Orthorhombic Pb2CdSn2Te4Se from first principles

Pb2CdSn2Te4Se was modelled from Pb2CdSn2Se5 (Imm2; itself made from PbSe by substitution) by replacing 80% of the Se by Te in an ordered pattern.

How was it computed?
Our DFT code relaxed the cell in r2SCAN, with our DFT code's soft PAW datasets, plane waves to 500 eV, Gaussian smearing of 0.02 eV. That geometry also served for the hybrid HSE06 (VASP). A copy was also relaxed with PBEsol (our DFT code).

Computing times, on virtual CPUs of a shared AMD EPYC server
Method | k-points | One run
r2SCAN (our DFT code) | 6×6×6 | 3 min on 1 CPU
PBEsol (our DFT code) | 6×6×6 | 1.9 min on 1 CPU
LAK (VASP) | 6×6×6 | not given
HSE06 (VASP) | 3×3×3 | not given
One run is the wall time to compute the 10-atom cell from scratch, at fixed geometry with those k-points, plus any analysis of its bands, orbitals and charges, which differs between methods.

A machine-learned potential finds that this structure, once disturbed, distorts and gains at least 8 meV per atom. Spin-orbit coupling is left out of the properties listed below, though the crystal holds Pb and Te.

Where are the atoms?
The crystal is orthorhombic (Imm2). Its primitive cell in POSCAR format:
Pb2CdSn2Te4Se
1.0
-4.4247 0 0
0 -6.4172 0
2.2123 3.2086 11.1455
Se Te Cd Sn Pb
1 4 1 2 2
Direct
0.806 0.306 0.612
0.2087 0.7087 0.4173
0.6035 0.1035 0.207
0.0012 0.5012 0.0024
0.3905 0.8905 0.781
0.7975 0.7975 0.5949
0.3893 0.3893 0.7787
0.5973 0.5973 0.1946
0.9979 0.9979 0.9959
0.2081 0.2081 0.4161

Cd has 2 Se at 3.21 and 4 Te at 2.97 to 3.03 Å.

What does the calculation predict?
Property | Method and value
Band gap (eV) | r2SCAN gives 0.09, HSE06 gives 0.28, PBEsol gives 0.00
Formation energy (eV/atom) | r2SCAN gives −0.412, PBEsol gives −0.338
Volume per atom (Å³) | r2SCAN gives 31.65, PBEsol gives 30.33

What is known of its stability?
At 0 K, r2SCAN finds it unstable, with imaginary vibration at the zone centre (down to 63i cm⁻¹).